Relaxed structures: La2YFe3Si6

Shear strain was applied to La2YFe3Si6 between [100] and [010]. The strain is the decrease of the right angle between them, in hundredths of a radian. Indices refer to the conventional cell of the ordered crystal (C2/m). On the hexagonal axes of the simpler crystal in which Y and La aren't told apart, [010] is of the type <11-20> and [100] is of the type <10-10>. Only the atoms relaxed in the strained cells.

La2YFe3Si6 (C2/m), relaxed in vdW-DF3-opt1 (Quantum ESPRESSO):
{"group": "C2/m", "cell": {"a": 6.774, "b": 11.724, "c": 5.693, "beta": 113.33}, "sites": [["Fe", "2d", 0, 0.5, 0.5], ["Fe", "4h", 0, 0.1669, 0.5], ["La", "4g", 0, 0.3332, 0], ["Si", "4i", 0.2017, 0, 0.6152], ["Si", "8j", 0.2066, 0.3351, 0.6147], ["Y", "2a", 0, 0, 0]]}

La2YFe3Si6 (C2/m), relaxed in r2SCAN+SOC (our DFT code):
{"group": "C2/m", "cell": {"a": 6.779, "b": 11.731, "c": 5.741, "beta": 113.14}, "sites": [["Fe", "2d", 0, 0.5, 0.5], ["Fe", "4h", 0, 0.1667, 0.5], ["La", "4g", 0, 0.3333, 0], ["Si", "4i", 0.2003, 0, 0.6096], ["Si", "8j", 0.2046, 0.3349, 0.6092], ["Y", "2a", 0, 0, 0]]}

La2YFe3Si6 (C2/m), +1.12% shear strain between [100] and [010], relaxed in r2SCAN (our DFT code):
{"group": "P-1", "cell": {"a": 5.741, "b": 6.742, "c": 6.779, "alpha": 60.46, "beta": 66.86, "gamma": 78.83}, "sites": [["Fe", "1f", 0.5, 0, 0.5], ["Fe", "2i", 0.4997, 0.3335, 0.8335], ["La", "2i", 0.0001, 0.3333, 0.3333], ["Si", "2i", 0.3905, 0.0005, 0.1999], ["Si", "2i", 0.3907, 0.6705, 0.8694], ["Si", "2i", 0.3913, 0.331, 0.5389], ["Y", "1a", 0, 0, 0]]}

La2YFe3Si6 (C2/m), +1.12% shear strain between [100] and [010], relaxed in PBEsol (our DFT code):
{"group": "P-1", "cell": {"a": 5.662, "b": 6.719, "c": 6.755, "alpha": 60.47, "beta": 66.6, "gamma": 78.71}, "sites": [["Fe", "1f", 0.5, 0, 0.5], ["Fe", "2i", 0.4996, 0.3335, 0.8335], ["La", "2i", 0.0001, 0.3336, 0.3331], ["Si", "2i", 0.3871, 0.0004, 0.2013], ["Si", "2i", 0.3873, 0.6703, 0.8705], ["Si", "2i", 0.3879, 0.331, 0.5399], ["Y", "1a", 0, 0, 0]]}

La2YFe3Si6 (C2/m), +1.12% shear strain between [100] and [010], relaxed in r2SCAN+SOC (our DFT code):
{"group": "P-1", "cell": {"a": 5.741, "b": 6.741, "c": 6.779, "alpha": 60.46, "beta": 66.87, "gamma": 78.83}, "sites": [["Fe", "1f", 0.5, 0, 0.5], ["Fe", "2i", 0.4996, 0.3334, 0.8335], ["La", "2i", 0.0001, 0.3333, 0.3333], ["Si", "2i", 0.3905, 0.0005, 0.2], ["Si", "2i", 0.3906, 0.6705, 0.8694], ["Si", "2i", 0.3912, 0.331, 0.5389], ["Y", "1a", 0, 0, 0]]}

La2YFe3Si6 (C2/m), +2.25% shear strain between [100] and [010], relaxed in r2SCAN (our DFT code):
{"group": "P-1", "cell": {"a": 5.742, "b": 6.709, "c": 6.78, "alpha": 60.95, "beta": 66.86, "gamma": 79.0}, "sites": [["Fe", "1f", 0.5, 0, 0.5], ["Fe", "2i", 0.4993, 0.3335, 0.8336], ["La", "2i", 0.0003, 0.3334, 0.3332], ["Si", "2i", 0.3904, 0.6713, 0.869], ["Si", "2i", 0.3906, 0.0011, 0.1996], ["Si", "2i", 0.3917, 0.3318, 0.5383], ["Y", "1a", 0, 0, 0]]}

La2YFe3Si6 (C2/m), +2.25% shear strain between [100] and [010], relaxed in PBEsol (our DFT code):
{"group": "P-1", "cell": {"a": 5.662, "b": 6.686, "c": 6.755, "alpha": 60.96, "beta": 66.6, "gamma": 78.88}, "sites": [["Fe", "1f", 0.5, 0, 0.5], ["Fe", "2i", 0.4992, 0.3335, 0.8337], ["La", "2i", 0.0003, 0.3336, 0.3331], ["Si", "2i", 0.387, 0.671, 0.8702], ["Si", "2i", 0.387, 0.0009, 0.201], ["Si", "2i", 0.3882, 0.3317, 0.5394], ["Y", "1a", 0, 0, 0]]}

La2YFe3Si6 (C2/m), +2.25% shear strain between [100] and [010], relaxed in r2SCAN+SOC (our DFT code):
{"group": "P-1", "cell": {"a": 5.741, "b": 6.708, "c": 6.779, "alpha": 60.95, "beta": 66.87, "gamma": 79.0}, "sites": [["Fe", "1f", 0.5, 0, 0.5], ["Fe", "2i", 0.4993, 0.3334, 0.8337], ["La", "2i", 0.0003, 0.3334, 0.3332], ["Si", "2i", 0.3903, 0.6713, 0.869], ["Si", "2i", 0.3905, 0.0011, 0.1996], ["Si", "2i", 0.3916, 0.3318, 0.5383], ["Y", "1a", 0, 0, 0]]}

La2YFe3Si6 (C2/m), +3.38% shear strain between [100] and [010], relaxed in r2SCAN (our DFT code):
{"group": "P-1", "cell": {"a": 5.742, "b": 6.676, "c": 6.78, "alpha": 61.44, "beta": 66.86, "gamma": 79.17}, "sites": [["Fe", "1f", 0.5, 0, 0.5], ["Fe", "2i", 0.4988, 0.3335, 0.8338], ["La", "2i", 0.0004, 0.3334, 0.333], ["Si", "2i", 0.3901, 0.672, 0.8686], ["Si", "2i", 0.3906, 0.0016, 0.1992], ["Si", "2i", 0.392, 0.3325, 0.5376], ["Y", "1a", 0, 0, 0]]}

La2YFe3Si6 (C2/m), +3.38% shear strain between [100] and [010], relaxed in PBEsol (our DFT code):
{"group": "P-1", "cell": {"a": 5.662, "b": 6.653, "c": 6.756, "alpha": 61.45, "beta": 66.59, "gamma": 79.05}, "sites": [["Fe", "1f", 0.5, 0, 0.5], ["Fe", "2i", 0.4988, 0.3335, 0.8339], ["La", "2i", 0.0004, 0.3337, 0.333], ["Si", "2i", 0.3867, 0.6717, 0.8699], ["Si", "2i", 0.387, 0.0013, 0.2007], ["Si", "2i", 0.3885, 0.3323, 0.5389], ["Y", "1a", 0, 0, 0]]}

La2YFe3Si6 (C2/m), +3.38% shear strain between [100] and [010], relaxed in vdW-DF3-opt1 (Quantum ESPRESSO):
{"group": "P-1", "cell": {"a": 5.693, "b": 6.671, "c": 6.775, "alpha": 61.44, "beta": 66.67, "gamma": 79.08}, "sites": [["Fe", "1f", 0.5, 0, 0.5], ["Fe", "2i", 0.4987, 0.3338, 0.8338], ["La", "2i", 0.0005, 0.3336, 0.333], ["Si", "2i", 0.3843, 0.6723, 0.8706], ["Si", "2i", 0.3847, 0.0013, 0.201], ["Si", "2i", 0.3862, 0.3319, 0.5402], ["Y", "1a", 0, 0, 0]]}

La2YFe3Si6 (C2/m), +3.38% shear strain between [100] and [010], relaxed in r2SCAN+SOC (our DFT code):
{"group": "P-1", "cell": {"a": 5.741, "b": 6.675, "c": 6.78, "alpha": 61.44, "beta": 66.86, "gamma": 79.17}, "sites": [["Fe", "1f", 0.5, 0, 0.5], ["Fe", "2i", 0.4988, 0.3334, 0.8339], ["La", "2i", 0.0004, 0.3334, 0.3331], ["Si", "2i", 0.3901, 0.672, 0.8686], ["Si", "2i", 0.3905, 0.0015, 0.1993], ["Si", "2i", 0.392, 0.3325, 0.5376], ["Y", "1a", 0, 0, 0]]}

La2YFe3Si6 (C2/m), +3.38% shear strain between [100] and [010], relaxed in HSE06 (our DFT code):
{"group": "P-1", "cell": {"a": 5.715, "b": 6.632, "c": 6.739, "alpha": 61.42, "beta": 66.96, "gamma": 79.21}, "sites": [["Fe", "1f", 0.5, 0, 0.5], ["Fe", "2i", 0.4992, 0.3336, 0.8336], ["La", "2i", 0.0003, 0.3317, 0.3342], ["Si", "2i", 0.3867, 0.0016, 0.1992], ["Si", "2i", 0.3924, 0.6724, 0.8678], ["Si", "2i", 0.3939, 0.3321, 0.5375], ["Y", "1a", 0, 0, 0]]}
